Relaxed structures: Mg4LaY

In Mg4LaY, every Mg atom was replaced by Cd or In. Each began in the structure of Mg4LaY, and the atoms and the lattice relaxed within its symmetry.

Mg4LaY (F-43m), relaxed in WC (GPAW):
{"group": "F-43m", "cell": {"a": 8.573}, "sites": [["La", "4a", 0, 0, 0], ["Mg", "16e", 0.1247, 0.1247, 0.6247], ["Y", "4c", 0.25, 0.25, 0.25]]}

Mg4LaY (F-43m), relaxed in HSE03 (our DFT code):
{"group": "F-43m", "cell": {"a": 8.686}, "sites": [["La", "4a", 0, 0, 0], ["Mg", "16e", 0.1247, 0.1247, 0.6247], ["Y", "4c", 0.25, 0.25, 0.25]]}

Cd4LaY (F-43m), relaxed in PBEsol (our DFT code):
{"group": "F-43m", "cell": {"a": 8.322}, "sites": [["Cd", "16e", 0.1248, 0.1248, 0.6248], ["La", "4a", 0, 0, 0], ["Y", "4c", 0.25, 0.25, 0.25]]}

Cd4LaY (F-43m), relaxed in WC (GPAW):
{"group": "F-43m", "cell": {"a": 8.313}, "sites": [["Cd", "16e", 0.1248, 0.1248, 0.6248], ["La", "4a", 0, 0, 0], ["Y", "4c", 0.25, 0.25, 0.25]]}

Cd4LaY (F-43m), relaxed in r2SCAN+SOC (our DFT code):
{"group": "F-43m", "cell": {"a": 8.429}, "sites": [["Cd", "16e", 0.1248, 0.1248, 0.6248], ["La", "4a", 0, 0, 0], ["Y", "4c", 0.25, 0.25, 0.25]]}

Cd4LaY (F-43m), relaxed in HSE06 (our DFT code):
{"group": "F-43m", "cell": {"a": 8.475}, "sites": [["Cd", "16e", 0.125, 0.125, 0.625], ["La", "4a", 0, 0, 0], ["Y", "4c", 0.25, 0.25, 0.25]]}

Cd4LaY (F-43m), relaxed in HSE03 (our DFT code):
{"group": "F-43m", "cell": {"a": 8.485}, "sites": [["Cd", "16e", 0.1249, 0.1249, 0.6249], ["La", "4a", 0, 0, 0], ["Y", "4c", 0.25, 0.25, 0.25]]}

In4LaY (F-43m), relaxed in PBEsol (our DFT code):
{"group": "F-43m", "cell": {"a": 8.477}, "sites": [["In", "16e", 0.1249, 0.1249, 0.6249], ["La", "4a", 0, 0, 0], ["Y", "4c", 0.25, 0.25, 0.25]]}

In4LaY (F-43m), relaxed in WC (GPAW):
{"group": "F-43m", "cell": {"a": 8.466}, "sites": [["In", "16e", 0.1249, 0.1249, 0.6249], ["La", "4a", 0, 0, 0], ["Y", "4c", 0.25, 0.25, 0.25]]}

In4LaY (F-43m), relaxed in r2SCAN+SOC (our DFT code):
{"group": "F-43m", "cell": {"a": 8.57}, "sites": [["In", "16e", 0.1249, 0.1249, 0.6249], ["La", "4a", 0, 0, 0], ["Y", "4c", 0.25, 0.25, 0.25]]}

In4LaY (F-43m), relaxed in HSE06 (our DFT code):
{"group": "F-43m", "cell": {"a": 8.576}, "sites": [["In", "16e", 0.1249, 0.1249, 0.6249], ["La", "4a", 0, 0, 0], ["Y", "4c", 0.25, 0.25, 0.25]]}

In4LaY (F-43m), relaxed in HSE03 (our DFT code):
{"group": "F-43m", "cell": {"a": 8.587}, "sites": [["In", "16e", 0.1249, 0.1249, 0.6249], ["La", "4a", 0, 0, 0], ["Y", "4c", 0.25, 0.25, 0.25]]}

Cd4LaY (F-43m), held on the lattice of Mg4LaY, relaxed in r2SCAN (our DFT code):
{"group": "F-43m", "cell": {"a": 8.669}, "sites": [["Cd", "16e", 0.1248, 0.1248, 0.6248], ["La", "4a", 0, 0, 0], ["Y", "4c", 0.25, 0.25, 0.25]]}

Cd4LaY (F-43m), held on the lattice of Mg4LaY, relaxed in PBEsol (our DFT code):
{"group": "F-43m", "cell": {"a": 8.574}, "sites": [["Cd", "16e", 0.1248, 0.1248, 0.6248], ["La", "4a", 0, 0, 0], ["Y", "4c", 0.25, 0.25, 0.25]]}

Cd4LaY (F-43m), held on the lattice of Mg4LaY, relaxed in WC (GPAW):
{"group": "F-43m", "cell": {"a": 8.573}, "sites": [["Cd", "16e", 0.1248, 0.1248, 0.6248], ["La", "4a", 0, 0, 0], ["Y", "4c", 0.25, 0.25, 0.25]]}

Cd4LaY (F-43m), held on the lattice of Mg4LaY, relaxed in r2SCAN+SOC (our DFT code):
{"group": "F-43m", "cell": {"a": 8.668}, "sites": [["Cd", "16e", 0.1248, 0.1248, 0.6248], ["La", "4a", 0, 0, 0], ["Y", "4c", 0.25, 0.25, 0.25]]}

Cd4LaY (F-43m), held on the lattice of Mg4LaY, relaxed in HSE06 (our DFT code):
{"group": "F-43m", "cell": {"a": 8.685}, "sites": [["Cd", "16e", 0.1249, 0.1249, 0.6249], ["La", "4a", 0, 0, 0], ["Y", "4c", 0.25, 0.25, 0.25]]}

Cd4LaY (F-43m), held on the lattice of Mg4LaY, relaxed in HSE03 (our DFT code):
{"group": "F-43m", "cell": {"a": 8.686}, "sites": [["Cd", "16e", 0.1249, 0.1249, 0.6249], ["La", "4a", 0, 0, 0], ["Y", "4c", 0.25, 0.25, 0.25]]}
